Li4HI3 (Pm-3m)

This crystal was derived from LiH (Fm-3m) by replacing 75% of the H by I in an ordered pattern.

Method
The geometry is from PBEsol (VASP, 520 eV cutoff) under symmetry constraints. Single-point runs followed with the hybrid HSE06 (PySCF). Values from the machine-learned potential PET-OMAD-S follow a separate relaxation.

Computing times, on virtual CPUs of a shared Intel Xeon server
Method | k-points | One run
PBEsol (VASP) | 6×6×6 | not given
HSE06 (PySCF) | 3×3×3 | 23 min on 1 CPU
PET-OMAD-S | n/a | under 1 s on 1 CPU
One run is the wall time to compute the 8-atom cell from scratch, at fixed geometry with those k-points, plus any analysis of its bands, orbitals and charges, which differs between methods.

A machine-learned potential finds that this structure, once disturbed, distorts and gains at least 116 meV per atom. The HSE06 k-mesh misses a band edge, which was reached by a step of 0.43 eV along the PBEsol bands. Spin-orbit coupling is left out of the properties listed below, though the crystal holds I. The formation energy's elemental references include the I2 molecule.

Structure
{"space_group": "Pm-3m (No. 221)", "abc_angstrom": [5.703, 5.703, 5.703], "angles": [90, 90, 90], "sites": [["I", "3c", 0, 0.5, 0.5], ["H", "1a", 0, 0, 0], ["Li", "3d", 0, 0, 0.5], ["Li", "1b", 0.5, 0.5, 0.5]]}

Properties
Property | Method and value
Band gap (eV) | PBEsol gives 3.32, HSE06 gives 4.28
Formation energy (eV/atom) | PBEsol gives −0.977, PET-OMAD-S gives −0.953
Volume per atom (Å³) | PBEsol gives 23.18, PET-OMAD-S gives 23.32
Bulk modulus (GPa) | PBEsol gives 23, PET-OMAD-S gives 23
Harmonic-mean electron mass (m_e) | PBEsol gives 0.497
Harmonic-mean hole mass (m_e) | PBEsol gives 1.21

In PBEsol the gap is direct in this ordered cell; the valence edge is mainly H s.

Stability
At 0 K, PBEsol finds it unstable, with imaginary vibration at the zone centre (down to 343i cm⁻¹).